Computed properties of Pb4Sn4S4TeSe3 (R3m)

Pb4Sn4S4TeSe3 was modelled from PbSnSSe (R3m; itself made from PbS by substitution) by replacing 25% of the Se by Te in an ordered pattern.

The geometry is from PBEsol (GPAW, 550 eV cutoff) under symmetry constraints. Values from the machine-learned potential PET-OMat-S follow a separate relaxation.

Computing times, on virtual CPUs of a shared server
Method | k-points | One run
PBEsol (GPAW) | 4×4×4 | 3.9 min on 8 CPUs
HSE06 (VASP) | 2×2×2 | not given
PET-OMat-S | n/a | under 1 s on 1 CPU
One run is the wall time to compute the 16-atom cell from scratch, at fixed geometry with those k-points, plus any analysis of its bands, orbitals and charges, which differs between methods.

The formation energy's elemental references include the S8 molecule. A review of the runs doubts the band gap from HSE06 (VASP), as the step to a band edge, which was taken from another method's bands, may not hold here.

Property | Method and value
Formation energy (eV/atom) | PBEsol gives −0.462, PET-OMat-S gives −0.462
Volume per atom (Å³) | PBEsol gives 26.40, PET-OMat-S gives 28.35
Bulk modulus (GPa) | PET-OMat-S gives 32

It has no band gap in PBEsol.

The polar vibrations of monochalcogenides of Ge, Sn or Pb are sensitive to the pseudopotential, the basis and, with a narrow gap or none, the k-mesh. Under one functional, two programs can differ on them by tens of cm⁻¹, and even on whether the cell is stable, so a difference between methods needn't come from the functional. At 0 K, local-orbital PBE in the program SIESTA finds no imaginary vibration at the zone centre. Its PBEsol energy of mixing from PbSnSSe and PbSnSTe in the R3m structure is +8 meV/atom.

The crystal is trigonal, R3m (No. 160, hexagonal axes), with a = 8.423 Å, c = 20.623 Å. Its sites are S 9b (0.0005, 0.5002, 0.2476), 3a (0, 0, 0.2462); Te 3a (0, 0, 0.7525); Se 9b (0.1663, 0.3325, 0.0867); Sn 9b (0.3252, 0.1626, 0.1717), 3a (0, 0, 0.5035); Pb 3a (0, 0, 0.9965), 9b (0.1637, 0.3274, 0.3278).